Relaxed structures: SnBiSbTe4

In a sheet of SnBiSbTe4, one Sn atom in 4 was replaced by Al or In. All runs used one cell of 28 atoms, in which the atoms and the in-plane lattice relaxed.

A sheet of SnBiSbTe4, relaxed in PBE (GPAW):
28
Lattice="8.8005 0 0 -4.4002 7.6214 0 0 0 24.1872" pbc="T T F"
Te 0 0 6.485
Te 4.4 0 6.485
Te -2.2 3.811 6.485
Te 2.2 3.811 6.485
Bi 0 2.54 8.206
Bi 4.4 2.54 8.206
Bi -2.2 6.351 8.206
Bi 2.2 6.351 8.206
Te 2.2 1.27 10.296
Te 6.6 1.27 10.296
Te 0 5.081 10.296
Te 4.4 5.081 10.296
Sn 0 0 12.195
Sn 4.4 0 12.195
Sn -2.2 3.811 12.195
Sn 2.2 3.811 12.195
Te 0 2.54 14.081
Te 4.4 2.54 14.081
Te -2.2 6.351 14.081
Te 2.2 6.351 14.081
Sb 2.2 1.27 16.059
Sb 6.6 1.27 16.059
Sb 0 5.081 16.059
Sb 4.4 5.081 16.059
Te 0 0 17.694
Te 4.4 0 17.694
Te -2.2 3.811 17.694
Te 2.2 3.811 17.694

Al substituting for Sn in a sheet of SnBiSbTe4, 1 in 4, spin-polarized, relaxed in PBE (GPAW):
28
Lattice="8.7786 0 0 -4.3893 7.6025 0 0 0 24.1872" pbc="T T F"
Te 0 0 6.502
Te 4.389 0.036 6.573
Te 2.225 3.783 6.573
Te 6.553 3.783 6.573
Bi 0 2.512 8.266
Bi 4.389 2.534 8.32
Bi -2.214 6.346 8.266
Bi 2.214 6.346 8.266
Te 0 5.068 10.303
Te 2.07 1.195 10.434
Te 6.708 1.195 10.434
Te 4.389 5.212 10.434
Al 0 0 12.208
Sn -2.194 3.802 12.196
Sn 2.194 3.802 12.196
Sn 0 7.602 12.196
Te 0 2.386 13.943
Te -2.323 6.409 13.943
Te 2.323 6.409 13.943
Te 4.389 2.534 14.068
Sb 2.175 1.256 15.991
Sb 6.604 1.256 15.991
Sb 0 5.068 15.97
Sb 4.389 5.091 15.991
Te -2.165 3.818 17.605
Te 2.165 3.818 17.605
Te 0 7.569 17.605
Te 0 0 17.668

In substituting for Sn in a sheet of SnBiSbTe4, 1 in 4, spin-polarized, relaxed in PBE (GPAW):
28
Lattice="8.8084 0 0 -4.4042 7.6283 0 0 0 24.1872" pbc="T T F"
Te 0 0 6.497
Te -2.198 3.816 6.513
Te 2.198 3.816 6.513
Te 0 7.624 6.513
Bi 0 2.537 8.229
Bi 4.404 2.543 8.221
Bi -2.207 6.36 8.229
Bi 2.207 6.36 8.229
Te 2.187 1.263 10.33
Te 6.621 1.263 10.33
Te 0 5.086 10.297
Te 4.404 5.103 10.33
In 0 0 12.2
Sn -2.201 3.815 12.195
Sn 2.201 3.815 12.195
Sn 0 7.628 12.195
Te 0 2.532 14.05
Te 4.404 2.543 14.078
Te -2.211 6.362 14.05
Te 2.211 6.362 14.05
Sb 2.199 1.27 16.037
Sb 6.609 1.27 16.037
Sb 0 5.086 16.04
Sb 4.404 5.089 16.037
Te 0 0 17.683
Te 4.404 0.009 17.662
Te 2.21 3.81 17.662
Te 6.599 3.81 17.662
